Magnetic moments of Rb6FeNiO5 (Cm)

The starting structure is that of Cs6Fe2O5 (Cm), with the Fe on one of its sites replaced by Ni, and Cs replaced by Rb.

Method
VASP relaxed the atoms and the lattice in PBE+U, with PBE PAW potentials (O, Fe_pv, Ni_pv, Rb_sv), a 520 eV cutoff, Gaussian smearing of 0.05 eV, U = 5.3 eV on Fe d, U = 6.2 eV on Ni d and 4×4×3 k-points along the computed cell's own vectors. r2SCAN was run once at that geometry, with no U, from the same starting spins. The spins are collinear and spin–orbit coupling is left out, so no moment has an orbital part. An atom's moment is the part within a sphere round it, so the atoms' moments needn't add up to the cell's. In a test, such moments on V to Ni lay typically 0.2 to 0.4 μB from measured ordered moments. In a test, a search of spin orders like the one below ended with antiparallel spins for three in four known antiferromagnets, and with parallel ones for seven in eight ferromagnets.

Computing times, on virtual CPUs of a shared Intel Xeon server
Method | k-points | Work | Runs | Total CPU time
PBE+U (VASP) | 4×4×3 | 1 cell of 13 atoms, relaxed | 18 | 11 h
r2SCAN (VASP) | 4×4×3 | 1 cell of 13 atoms, fixed geometry | 1 | 44 min
A total includes any relaxation, mostly from another method's geometry, and further runs for band edges, spin states, other properties or references, whose cells and meshes can differ.

The PBE+U formation energy is against the pure elements, each relaxed by the same method but with no U on Fe or Ni. It includes the fitted corrections of Wang et al. (2021) that the Materials Project uses: −0.687 eV for each O, −2.256 eV for each Fe and −2.541 eV for each Ni. In a test on known compounds, such values lay typically 0.05 eV per atom from measured enthalpies, and over 0.18 in one case of ten. It doesn't show whether the crystal is stable against other compounds.

Structure
The crystal is monoclinic (Cm). Its 13-atom cell in fractional coordinates:
a, b, c = 7.008, 7.008, 6.994 Å; α, β, γ = 91.77°, 91.77°, 118.25°
O 0.395 0.395 0.2692
O 0.7827 0.5176 0.5936
O 0.5176 0.7827 0.5936
O 0.9117 0.1846 0.0444
O 0.1846 0.9117 0.0444
Fe 0.1586 0.1586 0.1241
Ni 0.5608 0.5608 0.4881
Rb 0.9881 0.9881 0.6328
Rb 0.6965 0.6965 0.0021
Rb 0.114 0.5928 0.3154
Rb 0.5928 0.114 0.3154
Rb 0.1378 0.5632 0.8158
Rb 0.5632 0.1378 0.8158

Spin moments in μB, in the same order of atoms:
PBE+U: −0.01 −0.11 −0.11 0.08 0.08 3.65 −1.60 0.00 0.00 0.00 0.00 0.00 0.00
r2SCAN: 0.00 −0.17 −0.17 0.15 0.15 3.45 −1.43 0.00 0.00 0.00 0.00 0.00 0.00

Results
Net spin moment of the 13-atom cell: PBE+U gives 2.00 μB, r2SCAN gives 2.00 μB
Formation energy: PBE+U gives −1.336 eV/atom
Volume: PBE+U gives 23.23 Å³ per atom

In PBE+U the state given has antiparallel spins that don't cancel, and a gap at the computed k-points. Its spins started with sizes of 5 μB on Fe and 3 μB on Ni. The crystal was first relaxed from a start with parallel spins, and two other patterns of signs were then tried at that geometry. The lower lay 36 meV per atom of Fe or Ni below the first state, so it was relaxed in its turn and is the one given. The first had parallel spins, with a net moment of 6.00 μB for this cell. An order that wasn't tried may lie lower. The relaxation kept the symmetry of the atoms and their starting spins. Any distortions of under 0.02 Å were then averaged out.